Relaxed structures: LiAgF2

Films of LiAgF2 with (110) faces were cut to different thicknesses. Each has the bulk's composition, and bare surfaces. Indices refer to the conventional cell of the ordered crystal (I-42d). The in-plane lattice was held at the bulk's, and all atoms relaxed.

The (110) surface of LiAgF2 (I-42d), 3.7 Å film, relaxed in PBE (VASP):
8
Lattice="5.5082 0.0019 0 -0.6184 5.4734 0 0 0 15.4219" pbc="T T F"
Ag 0.073 2.394 6.681
F 3.889 1.199 6.787
F 1.765 3.593 6.788
Li 2.52 5.133 7.57
Li 2.829 2.396 7.852
F 2.074 0.856 8.634
F 3.58 3.935 8.635
Ag -0.236 5.13 8.741

The (110) surface of LiAgF2 (I-42d), 5.5 Å film, relaxed in PBE (VASP):
12
Lattice="5.5082 0.0019 0 -0.6184 5.4734 0 0 0 17.2565" pbc="T T F"
F 4.422 0.508 6.423
Ag 0.011 2.289 6.755
Li 2.205 5.448 7.002
F 1.525 3.765 7.145
F 2.087 1.033 8.304
Li 2.331 2.839 8.628
Ag -0.481 5.351 8.628
F 4.098 3.285 8.953
F 1.32 3.536 10.112
Li -0.275 2.671 10.254
Ag 2.617 5.206 10.502
F 4.883 1.024 10.833

The (110) surface of LiAgF2 (I-42d), 7.3 Å film, relaxed in PBE (VASP):
16
Lattice="5.5082 0.0019 0 -0.6184 5.4734 0 0 0 19.091" pbc="T T F"
F 4.471 0.489 6.38
Ag -0.012 2.293 6.818
Li 2.274 5.415 6.998
F 1.496 3.782 7.212
F 2.228 1.025 8.327
Ag -0.42 5.404 8.599
Li 2.344 2.858 8.67
F 4.115 3.372 8.886
F 1.361 3.371 10.205
Li 5.099 2.859 10.421
Ag 2.334 5.405 10.492
F 4.982 1.026 10.764
F 4.25 3.783 11.879
Li -0.48 5.414 12.093
Ag 2.742 2.294 12.273
F 1.717 0.488 12.711

The (110) surface of LiAgF2 (I-42d), 9.2 Å film, relaxed in PBE (VASP):
20
Lattice="5.5082 0.0019 0 -0.6184 5.4734 0 0 0 20.9255" pbc="T T F"
F 4.59 0.509 6.402
Ag 0.044 2.347 6.866
Li 2.371 5.455 6.977
F 1.549 3.855 7.257
F 2.324 1.098 8.27
Li 2.423 2.913 8.676
Ag -0.322 5.463 8.652
F 4.175 3.439 8.921
F 1.414 3.272 10.242
Ag 2.716 0.035 10.463
Li 5.09 2.836 10.463
F 4.861 0.966 10.684
F 4.388 3.677 12.005
Li 5.332 0.003 12.249
Ag 2.489 2.445 12.273
F 1.615 0.305 12.656
F 4.297 0.766 13.668
Li 2.181 5.243 13.949
Ag 0.118 2.43 14.06
F 1.837 3.593 14.524
